Relaxed structures: Sc6CrTe2

In Sc6CrTe2, one Te atom in 6 was replaced by S, Se or I. All runs used one cell of 27 atoms, in which the atoms and the lattice relaxed.

Sc6CrTe2 (P-62m), relaxed in r2SCAN:
{"group": "P-62m", "cell": {"a": 7.652, "c": 3.943}, "sites": [["Cr", "1a", 0, 0, 0], ["Sc", "3f", 0, 0.3855, 0], ["Sc", "3g", 0, 0.7696, 0.5], ["Te", "2d", "1/3", "2/3", 0.5]]}

Sc6CrTe2 (P-62m), relaxed in PBEsol:
{"group": "P-62m", "cell": {"a": 7.582, "c": 3.865}, "sites": [["Cr", "1b", 0, 0, 0.5], ["Sc", "3f", 0, 0.232, 0], ["Sc", "3g", 0, 0.6134, 0.5], ["Te", "2c", "1/3", "2/3", 0]]}

Sc6CrTe2 (P-62m), relaxed in HSE06:
{"group": "P-62m", "cell": {"a": 7.649, "c": 3.932}, "sites": [["Cr", "1b", 0, 0, 0.5], ["Sc", "3f", 0, 0.229, 0], ["Sc", "3g", 0, 0.6151, 0.5], ["Te", "2c", "1/3", "2/3", 0]]}

Sc6CrTe2 (P-62m), relaxed in HSE12s:
{"group": "P-62m", "cell": {"a": 7.685, "c": 3.893}, "sites": [["Cr", "1a", 0, 0, 0], ["Sc", "3f", 0, 0.6111, 0], ["Sc", "3g", 0, 0.2308, 0.5], ["Te", "2d", "1/3", "2/3", 0.5]]}

S substituting for Te in Sc6CrTe2 (P-62m), 1 in 6, relaxed in r2SCAN:
{"group": "R3", "cell": {"a": 13.127, "c": 11.756}, "sites": [["Cr", "9b", 0.0033, 0.668, 0.3334], ["S", "3a", 0, 0, 0.4994], ["Sc", "9b", 0.0754, 0.5882, 0.8327], ["Sc", "9b", 0.0756, 0.8256, 0.4988], ["Sc", "9b", 0.0759, 0.8193, 0.8353], ["Sc", "9b", 0.1974, 0.072, 0.3373], ["Sc", "9b", 0.1978, 0.072, 0.662], ["Sc", "9b", 0.204, 0.4606, 0.6672], ["Te", "3a", 0, 0, 0.1664], ["Te", "3a", 0, 0, 0.8338], ["Te", "9b", 0.0004, 0.3324, 0.8333]]}

S substituting for Te in Sc6CrTe2 (P-62m), 1 in 6, relaxed in PBEsol:
{"group": "R3", "cell": {"a": 13.005, "c": 11.525}, "sites": [["Cr", "9b", 0.0037, 0.6683, 0.3334], ["S", "3a", 0, 0, 0.4992], ["Sc", "9b", 0.0759, 0.5878, 0.8325], ["Sc", "9b", 0.0761, 0.82, 0.8357], ["Sc", "9b", 0.0764, 0.8271, 0.4987], ["Sc", "9b", 0.1963, 0.0708, 0.3379], ["Sc", "9b", 0.1966, 0.0708, 0.6615], ["Sc", "9b", 0.2038, 0.4608, 0.6671], ["Te", "3a", 0, 0, 0.1658], ["Te", "3a", 0, 0, 0.8344], ["Te", "9b", 0.0009, 0.3351, 0.5]]}

S substituting for Te in Sc6CrTe2 (P-62m), 1 in 6, relaxed in HSE06:
{"group": "R3", "cell": {"a": 13.127, "c": 11.727}, "sites": [["Cr", "9b", 0.0035, 0.6675, 0.3334], ["S", "3a", 0, 0, 0.4994], ["Sc", "9b", 0.0746, 0.5885, 0.8325], ["Sc", "9b", 0.0753, 0.8242, 0.4985], ["Sc", "9b", 0.0757, 0.8187, 0.8358], ["Sc", "9b", 0.1973, 0.0721, 0.3375], ["Sc", "9b", 0.1974, 0.0724, 0.6614], ["Sc", "9b", 0.2041, 0.4602, 0.6676], ["Te", "3a", 0, 0, 0.1661], ["Te", "3a", 0, 0, 0.8343], ["Te", "9b", 0.0003, 0.3323, 0.8334]]}

Se substituting for Te in Sc6CrTe2 (P-62m), 1 in 6, relaxed in r2SCAN:
{"group": "R3", "cell": {"a": 13.172, "c": 11.781}, "sites": [["Cr", "9b", 0.0021, 0.6677, 0], ["Sc", "9b", 0.076, 0.5889, 0.4995], ["Sc", "9b", 0.0761, 0.8236, 0.1659], ["Sc", "9b", 0.0762, 0.8196, 0.5013], ["Sc", "9b", 0.2004, 0.0736, 0.0022], ["Sc", "9b", 0.2007, 0.0737, 0.3307], ["Sc", "9b", 0.2042, 0.461, 0.3337], ["Se", "3a", 0, 0, 0.1664], ["Te", "3a", 0, 0, 0.5001], ["Te", "3a", 0, 0, 0.8333], ["Te", "9b", 0.0002, 0.3328, 0.5]]}

Se substituting for Te in Sc6CrTe2 (P-62m), 1 in 6, relaxed in PBEsol:
{"group": "R3", "cell": {"a": 13.051, "c": 11.551}, "sites": [["Cr", "9b", 0.0023, 0.6678, 0.3334], ["Sc", "9b", 0.0765, 0.5884, 0.8328], ["Sc", "9b", 0.0765, 0.8205, 0.8347], ["Sc", "9b", 0.0769, 0.8249, 0.4992], ["Sc", "9b", 0.1997, 0.0727, 0.3359], ["Sc", "9b", 0.1999, 0.0727, 0.6638], ["Sc", "9b", 0.204, 0.4613, 0.6669], ["Se", "3a", 0, 0, 0.4998], ["Te", "3a", 0, 0, 0.1663], ["Te", "3a", 0, 0, 0.8339], ["Te", "9b", 0.0005, 0.3344, 0.5]]}

Se substituting for Te in Sc6CrTe2 (P-62m), 1 in 6, relaxed in HSE06:
{"group": "R3", "cell": {"a": 13.17, "c": 11.754}, "sites": [["Cr", "9b", 0.0024, 0.6674, 0], ["Sc", "9b", 0.0753, 0.5892, 0.4994], ["Sc", "9b", 0.0757, 0.8225, 0.1657], ["Sc", "9b", 0.0759, 0.8188, 0.5016], ["Sc", "9b", 0.2005, 0.0739, 0.0022], ["Sc", "9b", 0.2006, 0.0742, 0.3305], ["Sc", "9b", 0.2044, 0.4606, 0.334], ["Se", "3a", 0, 0, 0.1663], ["Te", "3a", 0, 0, 0.5006], ["Te", "3a", 0, 0, 0.8331], ["Te", "9b", 0.0002, 0.3327, 0.5]]}

I substituting for Te in Sc6CrTe2 (P-62m), 1 in 6, relaxed in r2SCAN:
{"group": "R3", "cell": {"a": 13.303, "c": 11.763}, "sites": [["Cr", "9b", 0.0009, 0.6673, "2/3"], ["I", "3a", 0, 0, 0.167], ["Sc", "9b", 0.0758, 0.5897, 0.8344], ["Sc", "9b", 0.0766, 0.8207, 0.4983], ["Sc", "9b", 0.077, 0.8208, 0.834], ["Sc", "9b", 0.2022, 0.4575, 0.6647], ["Sc", "9b", 0.2022, 0.458, 0.0021], ["Sc", "9b", 0.2046, 0.0762, 0.6664], ["Te", "3a", 0, 0, 0.4983], ["Te", "3a", 0, 0, 0.8349], ["Te", "9b", 0.0001, 0.3335, 0.8333]]}

I substituting for Te in Sc6CrTe2 (P-62m), 1 in 6, relaxed in PBEsol:
{"group": "R3", "cell": {"a": 13.178, "c": 11.526}, "sites": [["Cr", "9b", 0.0006, 0.6672, 0], ["I", "3a", 0, 0, 0.5002], ["Sc", "9b", 0.0766, 0.589, 0.1674], ["Sc", "9b", 0.0772, 0.8218, 0.8317], ["Sc", "9b", 0.0775, 0.8219, 0.1675], ["Sc", "9b", 0.2023, 0.4586, 0.9987], ["Sc", "9b", 0.2024, 0.4592, 0.3348], ["Sc", "9b", 0.2042, 0.0756, 0.9998], ["Te", "3a", 0, 0, 0.1681], ["Te", "3a", 0, 0, 0.8319], ["Te", "9b", 0.0001, 0.3333, 0.8333]]}

I substituting for Te in Sc6CrTe2 (P-62m), 1 in 6, relaxed in HSE06:
{"group": "R3", "cell": {"a": 13.307, "c": 11.721}, "sites": [["Cr", "9b", 0.0014, 0.6675, 0], ["I", "3a", 0, 0, 0.5005], ["Sc", "9b", 0.0755, 0.5903, 0.1681], ["Sc", "9b", 0.076, 0.8197, 0.8314], ["Sc", "9b", 0.0766, 0.8201, 0.1672], ["Sc", "9b", 0.2019, 0.4568, 0.9982], ["Sc", "9b", 0.2021, 0.4573, 0.3355], ["Sc", "9b", 0.2049, 0.0765, 0.9996], ["Te", "3a", 0, 0, 0.1681], ["Te", "3a", 0, 0, 0.8315], ["Te", "9b", 0.0002, 0.3335, 0.5]]}

I substituting for Te in Sc6CrTe2 (P-62m), 1 in 6, relaxed in HSE12s:
{"group": "R3", "cell": {"a": 13.369, "c": 11.609}, "sites": [["Cr", "9b", 0.0026, 0.6678, 0], ["I", "3a", 0, 0, 0.501], ["Sc", "9b", 0.0761, 0.5898, 0.1687], ["Sc", "9b", 0.0765, 0.8206, 0.8308], ["Sc", "9b", 0.0774, 0.8216, 0.1672], ["Sc", "9b", 0.2009, 0.4583, 0.9983], ["Sc", "9b", 0.2009, 0.4583, 0.3352], ["Sc", "9b", 0.2032, 0.0735, 0.9997], ["Te", "3a", 0, 0, 0.1679], ["Te", "3a", 0, 0, 0.8312], ["Te", "9b", 0, 0.333, 0.8334]]}
